Relaxed structures: Pd2AsSe

Films of Pd2AsSe with (001) faces were cut to different thicknesses. Each has the bulk's composition, and bare surfaces. Indices refer to the conventional cell of the ordered crystal (P21/c). The in-plane lattice was held at the bulk's, and all atoms relaxed.

Pd2AsSe (P21/c), relaxed in PBEsol:
{"group": "P2_1/c", "cell": {"a": 7.954, "b": 6.218, "c": 5.726, "beta": 97.0}, "sites": [["As", "4e", 0.109, 0.0825, 0.3262], ["Pd", "4e", 0.1194, 0.6965, 0.5059], ["Pd", "4e", 0.3355, 0.2154, 0.0689], ["Se", "4e", 0.3678, 0.5748, 0.2718]]}

The (001) surface of Pd2AsSe (P21/c), 5.7 Å film, relaxed in r2SCAN:
16
Lattice="7.9675 0 0 0 6.3011 0 0 0 18.4355" pbc="T T F"
Se 2.152 3.434 6.291
As 1.077 0.148 6.8
Pd 0.406 4.166 7.838
Pd 7.299 1.58 7.925
Pd 2.99 5.217 7.865
Pd 2.29 1.78 8.224
Se 4.391 3.205 8.41
As 6.539 5.673 8.543
As 0.378 2.523 9.893
Se 2.526 0.054 10.026
Pd 4.627 4.931 10.212
Pd 7.585 4.731 10.511
Pd 6.511 1.016 10.597
Pd 3.927 2.067 10.571
As 5.84 3.299 11.635
Se 4.765 0.284 12.144

The (001) surface of Pd2AsSe (P21/c), 5.7 Å film, relaxed in PBEsol:
16
Lattice="7.9545 0 0 0 6.2179 0 0 0 18.4355" pbc="T T F"
Se 2.171 3.404 6.323
As 1.077 0.136 6.84
Pd 7.299 1.581 7.943
Pd 0.491 4.081 7.918
Pd 3.03 5.174 7.882
Pd 2.289 1.77 8.254
Se 4.402 3.153 8.396
As 6.54 5.573 8.484
Se 2.503 0.044 10.04
As 0.365 2.464 9.951
Pd 4.617 4.879 10.182
Pd 6.415 0.972 10.517
Pd 7.561 4.69 10.492
Pd 3.875 2.065 10.553
As 5.829 3.245 11.595
Se 4.735 0.295 12.112

The (001) surface of Pd2AsSe (P21/c), 8.5 Å film, relaxed in r2SCAN:
24
Lattice="7.9675 0 0 0 6.3011 0 0 0 21.2776" pbc="T T F"
Se 2.725 3.464 6.46
As 0.591 0.498 6.819
Pd 4.839 4.391 7.411
Pd 6.667 1.672 7.931
Pd 0.905 4.443 7.89
Pd 2.356 1.66 8.131
As 6.708 5.587 8.447
Se 4.646 2.637 9.077
Se 2.449 5.845 9.434
As 0.363 2.592 9.497
Pd 4.772 4.941 10.249
Pd 0.03 5.015 10.526
Pd 6.536 1.286 10.751
Pd 1.795 1.36 11.029
Se 4.118 0.456 11.843
As 6.203 3.709 11.781
Se 1.92 3.664 12.2
As 7.826 0.714 12.831
Pd 4.21 4.641 13.146
Pd 7.867 4.629 13.346
Pd 5.661 1.858 13.388
Pd 1.727 1.91 13.867
As 5.976 5.803 14.459
Se 3.842 2.838 14.817

The (001) surface of Pd2AsSe (P21/c), 8.5 Å film, relaxed in PBEsol:
24
Lattice="7.9545 0 0 0 6.2179 0 0 0 21.2776" pbc="T T F"
Se 2.778 3.512 6.559
As 0.642 0.567 6.908
Pd 4.922 4.385 7.479
Pd 6.682 1.779 7.92
Pd 0.912 4.398 7.947
Pd 2.361 1.769 8.24
As 6.724 5.625 8.549
Se 4.653 2.622 9.125
Se 2.501 5.799 9.389
As 0.317 2.628 9.59
Pd 4.779 4.915 10.256
Pd 0.137 5.039 10.603
Pd 6.419 1.178 10.675
Pd 1.777 1.303 11.021
As 6.239 3.59 11.688
Se 4.055 0.419 11.889
Se 1.903 3.596 12.153
As 7.787 0.593 12.728
Pd 4.195 4.448 13.038
Pd 5.644 1.82 13.331
Pd 7.828 4.439 13.357
Pd 1.633 1.833 13.799
As 5.914 5.651 14.369
Se 3.778 2.706 14.719

The (001) surface of Pd2AsSe (P21/c), 11.4 Å film, relaxed in r2SCAN:
32
Lattice="7.9675 0 0 0 6.3011 0 0 0 24.1197" pbc="T T F"
Se 2.681 3.562 6.462
As 0.54 0.505 6.81
Pd 4.791 4.526 7.4
Pd 6.673 1.767 7.892
Pd 0.827 4.437 7.899
Pd 2.276 1.745 8.11
As 6.68 5.678 8.444
Se 4.582 2.71 8.99
Se 2.44 5.893 9.334
As 0.305 2.615 9.562
Pd 4.685 4.961 10.267
Pd 0.019 5.088 10.564
Pd 6.359 1.329 10.703
Pd 1.964 1.423 10.983
As 6.2 3.672 11.694
Se 4.221 0.499 11.907
Se 1.996 3.65 12.212
As 0.016 0.521 12.426
Pd 4.252 4.573 13.137
Pd 7.825 4.479 13.416
Pd 6.197 1.938 13.556
Pd 1.532 1.811 13.853
As 5.911 5.765 14.558
Se 3.777 2.742 14.786
Se 1.634 5.86 15.13
As 7.504 2.527 15.676
Pd 3.941 4.895 16.01
Pd 5.389 1.287 16.221
Pd 7.511 4.917 16.228
Pd 1.426 1.375 16.72
As 5.677 3.656 17.31
Se 3.535 0.411 17.658

The (001) surface of Pd2AsSe (P21/c), 11.4 Å film, relaxed in PBEsol:
32
Lattice="7.9545 0 0 0 6.2179 0 0 0 24.1197" pbc="T T F"
Se 2.755 3.552 6.582
As 0.611 0.521 6.921
Pd 4.89 4.467 7.473
Pd 6.712 1.82 7.922
Pd 0.865 4.355 7.976
Pd 2.309 1.786 8.236
As 6.716 5.65 8.55
Se 4.619 2.66 9.056
Se 2.481 5.81 9.355
As 0.308 2.584 9.653
Pd 4.719 4.914 10.267
Pd 0.143 5.028 10.639
Pd 6.338 1.189 10.672
Pd 1.938 1.344 11.045
As 6.237 3.576 11.629
Se 4.193 0.486 11.932
Se 2.014 3.595 12.188
As 7.924 0.467 12.491
Pd 4.268 4.453 13.074
Pd 7.823 4.298 13.447
Pd 6.063 1.919 13.481
Pd 1.487 1.805 13.852
As 5.898 5.693 14.467
Se 3.725 2.701 14.765
Se 1.587 5.769 15.064
As 7.445 2.541 15.57
Pd 3.897 4.895 15.884
Pd 5.341 1.246 16.144
Pd 7.448 4.929 16.197
Pd 1.316 1.358 16.647
As 5.595 3.63 17.199
Se 3.452 0.443 17.538

The (001) surface of Pd2AsSe (P21/c), 14.2 Å film, relaxed in r2SCAN:
40
Lattice="7.9675 0 0 0 6.3011 0 0 0 26.9618" pbc="T T F"
Se 2.727 3.55 6.442
As 0.596 0.498 6.781
Pd 4.864 4.479 7.367
Pd 6.706 1.74 7.837
Pd 0.876 4.453 7.882
Pd 2.332 1.728 8.081
As 6.715 5.66 8.438
Se 4.629 2.673 8.97
Se 2.477 5.874 9.301
As 0.334 2.598 9.509
Pd 4.731 4.931 10.23
Pd 6.369 1.309 10.641
Pd 0.05 5.071 10.571
Pd 1.93 1.381 10.973
As 6.226 3.657 11.676
Se 4.189 0.447 11.869
Se 1.981 3.621 12.141
As 7.936 0.532 12.432
Pd 4.253 4.516 13.12
Pd 5.986 1.84 13.499
Pd 7.848 4.461 13.463
Pd 1.613 1.785 13.842
As 5.897 5.769 14.529
Se 3.885 2.68 14.821
Se 1.677 5.854 15.092
As 7.608 2.644 15.285
Pd 3.936 4.92 15.989
Pd 7.465 4.992 16.321
Pd 5.816 1.23 16.391
Pd 1.135 1.37 16.731
As 5.532 3.704 17.452
Se 3.389 0.427 17.661
Se 1.238 3.628 17.992
As 7.119 0.641 18.524
Pd 3.534 4.573 18.881
Pd 4.99 1.848 19.08
Pd 7.128 4.561 19.125
Pd 1.002 1.822 19.595
As 5.27 5.803 20.181
Se 3.14 2.751 20.52

The (001) surface of Pd2AsSe (P21/c), 14.2 Å film, relaxed in PBEsol:
40
Lattice="7.9545 0 0 0 6.2179 0 0 0 26.9618" pbc="T T F"
Se 2.782 3.551 6.58
As 0.651 0.536 6.919
Pd 4.939 4.428 7.461
Pd 6.732 1.812 7.906
Pd 0.902 4.381 7.979
Pd 2.342 1.793 8.241
As 6.733 5.646 8.548
Se 4.65 2.643 9.069
Se 2.513 5.812 9.345
As 0.32 2.598 9.637
Pd 4.761 4.904 10.262
Pd 6.335 1.202 10.659
Pd 0.14 5.047 10.653
Pd 1.911 1.327 11.052
As 6.262 3.583 11.652
Se 4.164 0.449 11.919
Se 2.013 3.585 12.151
As 7.906 0.524 12.504
Pd 4.27 4.418 13.083
Pd 5.933 1.872 13.481
Pd 7.878 4.346 13.481
Pd 1.587 1.8 13.878
As 5.905 5.694 14.458
Se 3.843 2.633 14.811
Se 1.693 5.769 15.043
As 7.549 2.635 15.31
Pd 3.945 4.891 15.91
Pd 5.717 1.171 16.308
Pd 7.476 5.016 16.303
Pd 1.095 1.314 16.7
As 5.537 3.619 17.325
Se 3.344 0.406 17.617
Se 1.206 3.574 17.893
As 7.078 0.572 18.414
Pd 3.514 4.425 18.721
Pd 4.955 1.837 18.983
Pd 7.079 4.406 19.055
Pd 0.918 1.79 19.5
As 5.206 5.682 20.043
Se 3.075 2.667 20.382
